Crystal record: HfZr3Nb (P-1)

The starting structure is a calculated one from the Alexandria database (agm005847532).

How was it computed?
Our DFT code relaxed the cell in r2SCAN, with our DFT code's soft PAW datasets, plane waves to 500 eV, Gaussian smearing of 0.1 eV. That geometry also served for the hybrid HSE06 (our DFT code). A copy was also relaxed with PBEsol (our DFT code).

Computing times, on virtual CPUs of a shared AMD EPYC server
Method | k-points | One run
r2SCAN (our DFT code) | 11×5×4 | 1.9 min on 2 CPUs
r2SCAN (VASP) | 11×5×4 | not given
PBEsol (our DFT code) | 11×5×4 | 99 s on 1 CPU
r2SCAN+SOC (our DFT code) | 11×5×4 | 1.7 min on 8 CPUs
r2SCAN-L (VASP) | 11×5×4 | not given
v2-sregTM (VASP) | 11×5×4 | not given
HSE06 (our DFT code) | 10×5×4 | 93 s on 8 CPUs
One run is the wall time to compute the 10-atom cell from scratch, at fixed geometry with those k-points, plus any analysis of its bands, orbitals and charges, which differs between methods.

HSE06 tends to make a metal's bands too wide and its moments too large, so a GGA is often nearer to measurement. The density of states is a broadened average over interpolated bands, and can be 20% or more from the value at the Fermi level itself. The k-mesh alone can make changes of about 3% in the density of states, so its trend here is hardly resolved.

Where are the atoms?
data_HfZr3Nb
_symmetry_space_group_name_H-M 'P-1'
_symmetry_Int_Tables_number 2
_cell_length_a 3.119
_cell_length_b 7.699
_cell_length_c 9.916
_cell_angle_alpha 109
_cell_angle_beta 90.59
_cell_angle_gamma 101.24
loop_
_atom_site_label
_atom_site_fract_x
_atom_site_fract_y
_atom_site_fract_z
Zr1 0.2269 0.4925 0.7484
Zr2 0.3555 0.7171 0.0656
Zr3 0.64 0.2884 0.4532
Nb1 0.1797 0.0885 0.6346
Hf1 0.0862 0.115 0.1561

What does the calculation predict?
Formation energy (eV/atom): r2SCAN gives 0.071, PBEsol gives 0.055
Volume per atom (Å³): r2SCAN gives 22.01, PBEsol gives 21.06
Bulk modulus (GPa): PBEsol gives 106
Density of states at E_F (states/eV per atom): r2SCAN gives 1.17, HSE06 gives 0.88, PBEsol gives 1.33
Shear modulus (GPa): PBEsol gives 29

It has no band gap in r2SCAN, and the states at the Fermi level are mainly Zr d and Nb d. It has none in HSE06 either.

What is known of its stability?
At 0 K, PBEsol finds no imaginary vibration at the zone centre. In r2SCAN it is unstable against its elements.